Relaxed structures: ThPd2Ge2

The outermost plane of Ge on both faces of a (100) film of ThPd2Ge2 was replaced by Si, Ga or Sn. The film has 20 atoms in its cell. They relaxed, at the in-plane lattice that an earlier step gave it.

A (100) film of ThPd2Ge2, about 8 Å thick, relaxed in PBEsol (VASP):
20
Lattice="10.1176 0 0 0 4.2744 0 0 0 19.4116" pbc="T T F"
Ge 1.299 2.137 6.257
Ge 8.818 2.137 6.257
Pd 2.485 0 6.658
Pd 7.633 0 6.658
Th 5.059 2.137 6.788
Th 0 0 8.495
Pd 2.506 2.137 8.538
Pd 7.612 2.137 8.538
Ge 3.831 0 8.741
Ge 6.286 0 8.741
Ge 1.228 2.137 10.671
Ge 8.89 2.137 10.671
Pd 2.553 0 10.874
Pd 7.565 0 10.874
Th 5.059 2.137 10.916
Th 0 0 12.624
Pd 2.574 2.137 12.754
Pd 7.544 2.137 12.754
Ge 3.759 0 13.155
Ge 6.358 0 13.155

A (100) film of ThPd2Ge2, about 8 Å thick, with Si for the outermost Ge, relaxed in PBEsol (VASP):
20
Lattice="10.1176 0 0 0 4.2744 0 0 0 19.898" pbc="T T F"
Si 1.223 2.137 6.668
Si 8.895 2.137 6.668
Pd 2.358 0 6.917
Pd 7.76 0 6.917
Th 5.059 2.137 7.041
Th 0 0 8.77
Pd 2.494 2.137 8.79
Pd 7.623 2.137 8.79
Ge 3.826 0 8.941
Ge 6.292 0 8.941
Ge 1.233 2.137 10.957
Ge 8.884 2.137 10.957
Pd 2.565 0 11.108
Pd 7.553 0 11.108
Th 5.059 2.137 11.128
Th 0 0 12.857
Pd 2.701 2.137 12.981
Pd 7.417 2.137 12.981
Si 3.836 0 13.23
Si 6.282 0 13.23

A (100) film of ThPd2Ge2, about 8 Å thick, with Ga for the outermost Ge, relaxed in PBEsol (VASP):
20
Lattice="10.1176 0 0 0 4.2744 0 0 0 19.898" pbc="T T F"
Ga 1.391 2.137 6.496
Ga 8.726 2.137 6.496
Pd 2.595 0 6.906
Pd 7.523 0 6.906
Th 5.059 2.137 6.994
Th 0 0 8.644
Pd 2.546 2.137 8.823
Pd 7.572 2.137 8.823
Ge 3.849 0 9.025
Ge 6.268 0 9.025
Ge 1.21 2.137 10.873
Ge 8.908 2.137 10.873
Pd 2.513 0 11.075
Pd 7.605 0 11.075
Th 5.059 2.137 11.254
Th 0 0 12.904
Pd 2.464 2.137 12.992
Pd 7.654 2.137 12.992
Ga 3.668 0 13.402
Ga 6.45 0 13.402

A (100) film of ThPd2Ge2, about 8 Å thick, with Sn for the outermost Ge, relaxed in PBEsol (VASP):
20
Lattice="10.1176 0 0 0 4.2744 0 0 0 19.898" pbc="T T F"
Sn 1.445 2.137 6.118
Sn 8.672 2.137 6.118
Pd 2.812 0 6.827
Pd 7.306 0 6.827
Th 5.059 2.137 6.943
Pd 2.46 2.137 8.701
Pd 7.657 2.137 8.701
Th 0 0 8.784
Ge 3.823 0 9.06
Ge 6.295 0 9.06
Ge 1.236 2.137 10.838
Ge 8.882 2.137 10.838
Th 5.059 2.137 11.114
Pd 2.599 0 11.197
Pd 7.519 0 11.197
Th 0 0 12.955
Pd 2.247 2.137 13.071
Pd 7.87 2.137 13.071
Sn 3.614 0 13.78
Sn 6.504 0 13.78
